Relaxed structures: Zn3S2Se

Hydrostatic pressure was applied to Zn3S2Se. The atoms and the lattice relaxed at each pressure.

Zn3S2Se (P63mc), relaxed in PBEsol (VASP):
{"group": "P6_3mc", "cell": {"a": 3.848, "c": 18.973}, "sites": [["S", "2b", "1/3", "2/3", 0.4563], ["S", "2b", "1/3", "2/3", 0.7942], ["Se", "2b", "1/3", "2/3", 0.1239], ["Zn", "2b", "1/3", "2/3", 0.3335], ["Zn", "2b", "1/3", "2/3", 0.672], ["Zn", "2b", "1/3", "2/3", 0.9951]]}

Zn3S2Se (P63mc), at 2 GPa, relaxed in PBEsol (VASP):
{"group": "P6_3mc", "cell": {"a": 3.814, "c": 18.825}, "sites": [["S", "2b", "1/3", "2/3", 0.4562], ["S", "2b", "1/3", "2/3", 0.7942], ["Se", "2b", "1/3", "2/3", 0.1237], ["Zn", "2b", "1/3", "2/3", 0.3335], ["Zn", "2b", "1/3", "2/3", 0.6722], ["Zn", "2b", "1/3", "2/3", 0.9951]]}

Zn3S2Se (P63mc), at 4 GPa, relaxed in PBEsol (VASP):
{"group": "P6_3mc", "cell": {"a": 3.783, "c": 18.694}, "sites": [["S", "2b", "1/3", "2/3", 0.4562], ["S", "2b", "1/3", "2/3", 0.7943], ["Se", "2b", "1/3", "2/3", 0.1235], ["Zn", "2b", "1/3", "2/3", 0.3335], ["Zn", "2b", "1/3", "2/3", 0.6723], ["Zn", "2b", "1/3", "2/3", 0.9951]]}

Zn3S2Se (P63mc), at 6 GPa, relaxed in PBEsol (VASP):
{"group": "P6_3mc", "cell": {"a": 3.755, "c": 18.574}, "sites": [["S", "2b", "1/3", "2/3", 0.4562], ["S", "2b", "1/3", "2/3", 0.7943], ["Se", "2b", "1/3", "2/3", 0.1234], ["Zn", "2b", "1/3", "2/3", 0.3336], ["Zn", "2b", "1/3", "2/3", 0.6725], ["Zn", "2b", "1/3", "2/3", 0.9951]]}

Zn3S2Se (P63mc), at 8 GPa, relaxed in PBEsol (VASP):
{"group": "P6_3mc", "cell": {"a": 3.73, "c": 18.47}, "sites": [["S", "2b", "1/3", "2/3", 0.4561], ["S", "2b", "1/3", "2/3", 0.7943], ["Se", "2b", "1/3", "2/3", 0.1232], ["Zn", "2b", "1/3", "2/3", 0.3336], ["Zn", "2b", "1/3", "2/3", 0.6727], ["Zn", "2b", "1/3", "2/3", 0.9951]]}
